Computed properties of PdAu2Sn4 (C2/m)

The starting structure is a calculated one from the Alexandria database (agm003463107).

Our DFT code relaxed the cell in r2SCAN, with our DFT code's soft PAW datasets, plane waves to 500 eV, Gaussian smearing of 0.1 eV. A copy was also relaxed with PBEsol (our DFT code) and the machine-learned potential MACE-MPA-0.

Computing times, on virtual CPUs of a shared Intel Xeon server
Method | k-points | One run
r2SCAN (our DFT code) | 10×10×7 | 97 s on 4 CPUs
r2SCAN (VASP) | 10×10×7 | not given
PBEsol (our DFT code) | 10×10×7 | 2.2 min on 2 CPUs
r2SCAN+SOC (our DFT code) | 10×10×7 | 2.5 min on 6 CPUs
HSE06 (our DFT code) | 10×10×7 | 1.7 min on 16 CPUs
MACE-MPA-0 | n/a | under 1 s on 1 CPU
One run is the wall time to compute the 7-atom cell from scratch, at fixed geometry with those k-points, plus any analysis of its bands, orbitals and charges, which differs between methods.

The density of states is a broadened average over interpolated bands, and can be 20% or more from the value at the Fermi level itself.

The crystal is monoclinic (C2/m). Its primitive cell in fractional coordinates:
a, b, c = 6.801, 6.801, 6.892 Å; α, β, γ = 119.01°, 119.01°, 36.03°
Pd 0 0 0
Sn 0.1042 0.1042 0.4581
Sn 0.8958 0.8958 0.5419
Sn 0.376 0.376 0.0341
Sn 0.624 0.624 0.9659
Au 0.2592 0.2592 0.2749
Au 0.7408 0.7408 0.7251

Property | r2SCAN | PBEsol | MACE-MPA-0
Formation energy (eV/atom) | −0.233 | −0.306 | −0.256
Volume per atom (Å³) | 23.04 | 22.55 | 23.88
Bulk modulus (GPa) | n/a | 83 | 62
Density of states at E_F (states/eV per atom) | 0.32 | 0.34 | n/a
Shear modulus (GPa) | n/a | 27 | 15
Debye temperature from elasticity (K) | n/a | 193 | 143
Highest phonon at Γ (cm⁻¹) | n/a | 176 | 151

It has no band gap in r2SCAN. It has none in HSE06 either.

At 0 K, PBEsol finds no imaginary vibration at the zone centre.